Orthorhombic Ti2Rh4NiPd from first principles

This crystal was built from TiRh2Ni (P4/mmm) by replacing 50% of the Ni by Pd in an ordered pattern.

Method
Structure relaxed by PBEsol in the program VASP. Also run on that structure: SCAN+rVV10 (VASP). Relaxed separately: the machine-learned potential PET-OMat-S.

Computing times, on virtual CPUs of a shared AMD EPYC server
Method | k-points | One run
PBEsol (VASP) | 7×7×10 | 2.5 min on 4 CPUs
r2SCAN (VASP) | 7×7×10 | 5.2 min on 6 CPUs
SCAN+rVV10 (VASP) | 7×7×10 | 6.2 min on 8 CPUs
PET-OMat-S | n/a | under 1 s on 1 CPU
One run is the wall time to compute the 8-atom cell from scratch, at fixed geometry with those k-points, plus any analysis of its bands, orbitals and charges, which differs between methods.

The properties listed below are for a state with no moment on Ni. SCAN+rVV10 is the meta-GGA SCAN with nonlocal correlation for dispersion forces. The density of states is a broadened average over interpolated bands, and can be 20% or more from the value at the Fermi level itself.

Structure
The crystal is orthorhombic (Cmmm). Its primitive cell in JSON:
{"lattice_angstrom": [[-3.8347, 0.0, -3.6834], [3.8347, 0.0, -3.6834], [0.0, -3.8083, 0.0]], "species": ["Ti", "Ti", "Pd", "Ni", "Rh", "Rh", "Rh", "Rh"], "fractional": [[0.005, 0.995, 0.0], [0.495, 0.505, 0.0], [0.75, 0.25, 0.5], [0.25, 0.75, 0.5], [0.75, 0.75, 0.5], [0.25, 0.25, 0.5], [0.4906, 0.9906, 0.0], [0.0094, 0.5094, 0.0]]}

Properties
Formation energy (eV/atom): PBEsol gives −0.604, PET-OMat-S gives −0.590
Volume per atom (Å³): PBEsol gives 13.45, PET-OMat-S gives 13.98
Bulk modulus (GPa): PET-OMat-S gives 210
Density of states at E_F (states/eV per atom): PBEsol gives 0.88, SCAN+rVV10 gives 0.78

It has no band gap in PBEsol.

Stability
At 0 K, PET-OMat-S finds no imaginary vibration in a supercell of 64 atoms.